Cubic Hf2NbPt from first principles

Hf2NbPt was modelled from Hf2MoPt (Fm-3m) by replacing Mo by Nb.

Our DFT code relaxed the cell in r2SCAN, with our DFT code's soft PAW datasets, plane waves to 500 eV, Gaussian smearing of 0.1 eV. A copy was also relaxed with PBEsol (our DFT code).

Computing times, on virtual CPUs of a shared AMD EPYC server
Method | k-points | One run
r2SCAN (our DFT code) | 9×9×9 | 25 s on 1 CPU
PBEsol (our DFT code) | 9×9×9 | 20 s on 1 CPU
r2SCAN+D3(BJ) (our DFT code) | 9×9×9 | 16 s on 1 CPU
rMS-RPBEl (VASP) | 9×9×9 | not given
HSE06 (our DFT code) | 7×7×7 | 35 s on 4 CPUs
HSEsol (our DFT code) | 7×7×7 | 33 s on 4 CPUs
One run is the wall time to compute the 4-atom cell from scratch, at fixed geometry with those k-points, plus any analysis of its bands, orbitals and charges, which differs between methods.

The plasma energy is the unscreened one, from the bands' slopes on the Fermi surface, which was sampled on a fine grid of its own, and not on the k-mesh. It is not the plasmon's energy, which is shifted by transitions between bands. Among metals that have been measured, Drude fits to optical data mostly come within 10% of such values for simple and noble metals. They are up to about 40% lower for transition metals and their compounds, and lower still for strongly correlated ones. Spin-orbit coupling can matter with Hf and Pt: in tests on metals with 5d elements, it lowered the plasma energy by 5% typically and 17% at most. The resistivity is only the part that phonons cause in a perfect, ordered crystal, by the Boltzmann equation with harmonic phonons and no thermal expansion. In tests, half of 74 compounds measured 1.1 to 2 times r2SCAN's value, or 1.2 to 2.1 times PBEsol's, in part from their defects. A quarter measured more, carbides often several times as much, and a few about a third less than was computed. Spin-orbit coupling is left out, and can matter with Hf or Pt: in tests with Ta, W, Re, Ir and Pt, leaving it out put the resistivity 4 to 36% low.

Cubic, Fm-3m (No. 225), with a = 6.642 Å
Nb 4a (0, 0, 0)
Hf 8c (1/4, 1/4, 1/4)
Pt 4b (0, 0, 1/2)

Property | r2SCAN | PBEsol
Formation energy (eV/atom) | −0.509 | −0.500
Volume per atom (Å³) | 18.32 | 17.89
Resistivity from phonons at 300 K (mean over directions), in μΩ cm | 34.2 | 27.3
Drude plasma energy (mean over directions), in eV | 4.64 | 4.57

It has no band gap in r2SCAN, and the states at the Fermi level are mainly Nb d and Hf d. It has none in HSE06 or HSEsol either.

At 0 K, r2SCAN finds no imaginary vibration in a supercell of 256 atoms.